Relaxed structures: Al2PAs

Films of Al2PAs with (100) faces were cut to different thicknesses. Each has the bulk's composition, and bare surfaces. Indices refer to the conventional cell of the ordered crystal (P-4m2). On the cubic axes of the simpler crystal in which P and As aren't told apart, (100) is of the type {110}. The in-plane lattice was held at the bulk's, and all atoms relaxed.

The (100) surface of Al2PAs (P-4m2), 6.0 Å film, relaxed in PBE (GPAW):
12
Lattice="3.9778 0 0 0 11.2293 0 0 0 16.9744" pbc="T T F"
As 0 1.489 6.232
P 0 6.949 6.358
Al 1.989 0.242 6.868
Al 1.989 5.814 6.91
Al 0 2.634 8.487
P 1.989 4.031 8.487
Al 0 8.087 8.487
As 1.989 9.598 8.487
Al 1.989 0.242 10.106
Al 1.989 5.814 10.064
P 0 6.949 10.617
As 0 1.489 10.742

The (100) surface of Al2PAs (P-4m2), 9.9 Å film, relaxed in PBE (GPAW):
20
Lattice="3.9778 0 0 0 11.2293 0 0 0 20.9487" pbc="T T F"
As 0 1.546 6.217
P 0 6.979 6.383
Al 1.989 0.346 6.935
Al 1.989 5.898 7.01
Al 0 2.753 8.396
Al 0 8.197 8.426
P 1.989 4.106 8.522
As 1.989 9.666 8.458
As 0 1.364 10.474
Al 1.989 5.51 10.474
P 0 6.897 10.474
Al 1.989 11.116 10.474
P 1.989 4.106 12.427
Al 0 8.197 12.523
As 1.989 9.666 12.491
Al 0 2.753 12.553
Al 1.989 5.898 13.939
Al 1.989 0.346 14.014
P 0 6.979 14.566
As 0 1.546 14.732

The (100) surface of Al2PAs (P-4m2), 13.9 Å film, relaxed in PBE (GPAW):
28
Lattice="3.9778 0 0 0 11.2293 0 0 0 24.9231" pbc="T T F"
As 0 1.575 6.202
P 0 7.004 6.388
Al 1.989 0.375 6.924
Al 1.989 5.926 7.022
Al 0 2.79 8.375
Al 0 8.234 8.422
P 1.989 4.138 8.54
As 1.989 9.702 8.459
As 0 1.389 10.442
Al 1.989 5.541 10.501
P 0 6.91 10.461
Al 1.989 11.153 10.479
Al 0 2.822 12.462
P 1.989 4.176 12.462
Al 0 8.235 12.462
As 1.989 9.692 12.462
Al 1.989 5.541 14.422
Al 1.989 11.153 14.444
As 0 1.389 14.481
P 0 6.91 14.462
P 1.989 4.138 16.384
Al 0 2.79 16.548
Al 0 8.234 16.501
As 1.989 9.702 16.464
Al 1.989 5.926 17.901
Al 1.989 0.375 17.999
P 0 7.004 18.536
As 0 1.575 18.721

The (100) surface of Al2PAs (P-4m2), 17.9 Å film, relaxed in PBE (GPAW):
36
Lattice="3.9778 0 0 0 11.2293 0 0 0 28.8975" pbc="T T F"
As 0 1.594 6.197
P 0 7.017 6.389
Al 1.989 0.394 6.922
Al 1.989 5.941 7.027
Al 0 2.808 8.371
Al 0 8.251 8.421
P 1.989 4.155 8.547
As 1.989 9.719 8.455
As 0 1.403 10.432
Al 1.989 5.559 10.511
P 0 6.927 10.462
Al 1.989 11.167 10.477
Al 0 2.845 12.442
P 1.989 4.197 12.475
Al 0 8.256 12.459
As 1.989 9.713 12.465
As 0 1.402 14.449
Al 1.989 5.557 14.449
P 0 6.907 14.449
Al 1.989 11.177 14.449
P 1.989 4.197 16.423
Al 0 8.256 16.438
As 1.989 9.713 16.433
Al 0 2.845 16.456
Al 1.989 5.559 18.387
P 0 6.927 18.435
Al 1.989 11.167 18.421
As 0 1.403 18.465
P 1.989 4.155 20.351
As 1.989 9.719 20.442
Al 0 2.808 20.527
Al 0 8.251 20.476
Al 1.989 5.941 21.871
Al 1.989 0.394 21.976
P 0 7.017 22.508
As 0 1.594 22.7
